Relaxed structures: Sc6InGa

In Sc6InGa, one Ga atom in 4 was replaced by Li, Si or Sn. All runs used one cell of 32 atoms, in which the atoms and the lattice relaxed.

Li substituting for Ga in Sc6InGa (P4/mmm), 1 in 4, relaxed in r2SCAN:
{"group": "I4/mmm", "cell": {"a": 8.967, "c": 17.771}, "sites": [["Ga", "2a", 0, 0, 0], ["Ga", "4c", 0, 0.5, 0], ["In", "4d", 0, 0.5, 0.25], ["In", "4e", 0, 0, 0.2526], ["Li", "2b", 0, 0, 0.5], ["Sc", "8f", 0.25, 0.25, 0.25], ["Sc", "8h", 0.2413, 0.2413, 0], ["Sc", "16n", 0, 0.2495, 0.1218], ["Sc", "16n", 0, 0.2549, 0.3802]]}

Li substituting for Ga in Sc6InGa (P4/mmm), 1 in 4, relaxed in PBEsol:
{"group": "I4/mmm", "cell": {"a": 8.84, "c": 17.56}, "sites": [["Ga", "2a", 0, 0, 0], ["Ga", "4c", 0, 0.5, 0], ["In", "4d", 0, 0.5, 0.25], ["In", "4e", 0, 0, 0.2522], ["Li", "2b", 0, 0, 0.5], ["Sc", "8f", 0.25, 0.25, 0.25], ["Sc", "8h", 0.2426, 0.2426, 0], ["Sc", "16n", 0, 0.2499, 0.1215], ["Sc", "16n", 0, 0.2549, 0.3794]]}

Li substituting for Ga in Sc6InGa (P4/mmm), 1 in 4, relaxed in r2SCAN+SOC:
{"group": "I4/mmm", "cell": {"a": 8.967, "c": 17.757}, "sites": [["Ga", "2a", 0, 0, 0], ["Ga", "4c", 0, 0.5, 0], ["In", "4d", 0, 0.5, 0.25], ["In", "4e", 0, 0, 0.2527], ["Li", "2b", 0, 0, 0.5], ["Sc", "8f", 0.25, 0.25, 0.25], ["Sc", "8h", 0.2407, 0.2407, 0], ["Sc", "16n", 0, 0.2498, 0.1217], ["Sc", "16n", 0, 0.2548, 0.3805]]}

Si substituting for Ga in Sc6InGa (P4/mmm), 1 in 4, relaxed in r2SCAN:
{"group": "I4/mmm", "cell": {"a": 8.913, "c": 17.651}, "sites": [["Ga", "2a", 0, 0, 0], ["Ga", "4c", 0, 0.5, 0], ["In", "4d", 0, 0.5, 0.25], ["In", "4e", 0, 0, 0.2491], ["Sc", "8f", 0.25, 0.25, 0.25], ["Sc", "8h", 0.2347, 0.2347, 0.5], ["Sc", "16n", 0, 0.2465, 0.1164], ["Sc", "16n", 0, 0.2509, 0.3798], ["Si", "2b", 0, 0, 0.5]]}

Si substituting for Ga in Sc6InGa (P4/mmm), 1 in 4, relaxed in PBEsol:
{"group": "I4/mmm", "cell": {"a": 8.778, "c": 17.485}, "sites": [["Ga", "2a", 0, 0, 0], ["Ga", "4c", 0, 0.5, 0], ["In", "4d", 0, 0.5, 0.25], ["In", "4e", 0, 0, 0.2492], ["Sc", "8f", 0.25, 0.25, 0.25], ["Sc", "8h", 0.2406, 0.2406, 0.5], ["Sc", "16n", 0, 0.2482, 0.1183], ["Sc", "16n", 0, 0.2485, 0.3803], ["Si", "2b", 0, 0, 0.5]]}

Si substituting for Ga in Sc6InGa (P4/mmm), 1 in 4, relaxed in r2SCAN+SOC:
{"group": "I4/mmm", "cell": {"a": 8.914, "c": 17.635}, "sites": [["Ga", "2a", 0, 0, 0], ["Ga", "4c", 0, 0.5, 0], ["In", "4d", 0, 0.5, 0.25], ["In", "4e", 0, 0, 0.2491], ["Sc", "8f", 0.25, 0.25, 0.25], ["Sc", "8h", 0.2338, 0.2338, 0.5], ["Sc", "16n", 0, 0.2462, 0.1161], ["Sc", "16n", 0, 0.2511, 0.3798], ["Si", "2b", 0, 0, 0.5]]}

Sn substituting for Ga in Sc6InGa (P4/mmm), 1 in 4, relaxed in r2SCAN:
{"group": "I4/mmm", "cell": {"a": 8.945, "c": 17.839}, "sites": [["Ga", "2a", 0, 0, 0], ["Ga", "4c", 0, 0.5, 0], ["In", "4d", 0, 0.5, 0.25], ["In", "4e", 0, 0, 0.251], ["Sc", "8f", 0.25, 0.25, 0.25], ["Sc", "8h", 0.2452, 0.2452, 0], ["Sc", "16n", 0, 0.2497, 0.1205], ["Sc", "16n", 0, 0.2545, 0.379], ["Sn", "2b", 0, 0, 0.5]]}

Sn substituting for Ga in Sc6InGa (P4/mmm), 1 in 4, relaxed in PBEsol:
{"group": "I4/mmm", "cell": {"a": 8.82, "c": 17.615}, "sites": [["Ga", "2b", 0, 0, 0.5], ["Ga", "4c", 0, 0.5, 0], ["In", "4d", 0, 0.5, 0.25], ["In", "4e", 0, 0, 0.249], ["Sc", "8f", 0.25, 0.25, 0.25], ["Sc", "8h", 0.2461, 0.2461, 0.5], ["Sc", "16n", 0, 0.2497, 0.3793], ["Sc", "16n", 0, 0.2545, 0.1213], ["Sn", "2a", 0, 0, 0]]}

Sn substituting for Ga in Sc6InGa (P4/mmm), 1 in 4, relaxed in r2SCAN+SOC:
{"group": "I4/mmm", "cell": {"a": 8.943, "c": 17.829}, "sites": [["Ga", "2a", 0, 0, 0], ["Ga", "4c", 0, 0.5, 0], ["In", "4d", 0, 0.5, 0.25], ["In", "4e", 0, 0, 0.251], ["Sc", "8f", 0.25, 0.25, 0.25], ["Sc", "8h", 0.2445, 0.2445, 0], ["Sc", "16n", 0, 0.25, 0.1205], ["Sc", "16n", 0, 0.2545, 0.3792], ["Sn", "2b", 0, 0, 0.5]]}
